K2SBrCl5 (I4mm)

K2SBrCl5 was derived from K2SCl6 (Fm-3m) by replacing 16.7% of the Cl by Br in an ordered pattern.

Method
Structure relaxed by HSE06 in the program VASP. Relaxed separately: r2SCAN (VASP) and the machine-learned potential PET-MAD-S 1.6+D3(BJ).

Computing times, on virtual CPUs of a shared Intel Xeon server
Method | k-points | One run
HSE06 (VASP) | 3×3×3 | not given
r2SCAN (VASP) | 4×4×4 | not given
MS0 (VASP) | 4×4×4 | not given
TPSS (Quantum ESPRESSO) | 4×4×4 | 6.1 min on 1 CPU
DD-r2SCANH (VASP) | 2×2×2 | not given
PET-MAD-S 1.6+D3(BJ) | n/a | under 1 s on 1 CPU
One run is the wall time to compute the 9-atom cell from scratch, at fixed geometry with those k-points, plus any analysis of its bands, orbitals and charges, which differs between methods. One run of DD-r2SCANH (VASP) leaves out the run for its permittivity. Semilocal runs correct the energies, forces and stresses of HSE06 (VASP) for a coarse k-mesh, and a single run's time leaves them out.

The formation energy's elemental references include the Br2 molecule and the S8 molecule. The HSE06 k-mesh is coarse, which can put its gap about 0.05 eV off.

Properties
Property | HSE06 | r2SCAN | PET-MAD-S 1.6+D3(BJ)
Band gap (eV) | 2.70 | 1.99 | n/a
Formation energy (eV/atom) | −0.937 | −1.124 | −1.250
Volume per atom (Å³) | 27.52 | 26.48 | 25.54
Bulk modulus (GPa) | n/a | n/a | 20
Harmonic-mean electron mass (m_e) | 0.509 | 0.483 | n/a
Harmonic-mean hole mass (m_e) | 1.66 | 1.72 | n/a

In HSE06 the gap is indirect. The hybrid DD-r2SCANH in the program VASP disagrees on the band gap, giving 3.59 eV.

Stability
At 0 K, PBEsol in the program VASP finds a vibration that is very soft or unstable. Its HSE06 energy of mixing from K2SCl6 and K2SBr6 in the Fm-3m structure is +4 meV/atom.

Structure
{"space_group": "I4mm (No. 107)", "abc_angstrom": [7.044, 7.044, 9.985], "angles": [90, 90, 90], "sites": [["S", "2a", 0, 0, 0.0018], ["Br", "2a", 0, 0, 0.7555], ["Cl", "2a", 0, 0, 0.2332], ["Cl", "8c", 0.2308, 0.2308, 0.002], ["K", "4b", 0, 0.5, 0.2508]]}

S has 1 Br at 2.46 and 5 Cl at 2.30 to 2.31 Å.